Monoclinic LiMn2N2F2 from first principles

The starting structure is that of LiTi2O4 (Fd-3m), with Ti replaced by Mn and O replaced by equal parts of N and F in one ordered arrangement.

How was it computed?
VASP relaxed the cell in PBE, with PBE PAW potentials (Li_sv, N, F, Mn_pv), a 520 eV cutoff, Gaussian smearing of 0.02 eV. That geometry also served for local-orbital PBE+U (SIESTA; U = 4.5 eV on Mn 3d).

Computing times, on virtual CPUs of a shared server
Method | k-points | One run
PBE (VASP) | 5×5×5 | not given
PBE+U (SIESTA) | 5×5×5 | 74 s on 4 CPUs
One run is the wall time to compute the 14-atom cell from scratch, at fixed geometry with those k-points, plus any analysis of its bands, orbitals and charges, which differs between methods.

The formation energy's elemental references include antiferromagnetic fcc Mn. Bulk LiMn2N2F2 was computed with parallel spins. At its relaxed geometry under PBE, one antiparallel start ends about 30 meV per magnetic atom lower, so the moment, gap and stability given are not the ground state's.

Where are the atoms?
The crystal is monoclinic (Cm). Its primitive cell in POSCAR format:
LiMn2N2F2
1.0
2.4873 -5.2284 0.0016
5.7899 -0.0003 0.0016
-3.2497 2.0528 5.3794
Li N F Mn
2 4 4 4
Direct
0.2559 0.2559 0.7993
0.9877 0.9877 0.9486
0.4069 0.8293 0.6453
0.837 0.837 0.517
0.8293 0.4069 0.6453
0.42 0.42 0.2195
0.8773 0.3834 0.0744
0.893 0.893 0.1336
0.3834 0.8773 0.0744
0.3443 0.3443 0.6073
0.6165 0.6165 0.8587
0.1296 0.6322 0.3773
0.637 0.637 0.472
0.6322 0.1296 0.3773

What does the calculation predict?
Property | PBE | PBE+U
Band gap (eV) | 0.19 | 0.68
Formation energy (eV/atom) | −1.210 | n/a
Spin moment per atom (μB) | 1.00 | 1.00
Volume per atom (Å³) | 11.63 | n/a

The PBE gap is so narrow that the bands may be crossed or inverted. In Quantum ESPRESSO, PBE gives a band gap of 0.33 eV. The machine-learned potential MACE-MPA-0 has no result, as it relaxes the crystal to another structure.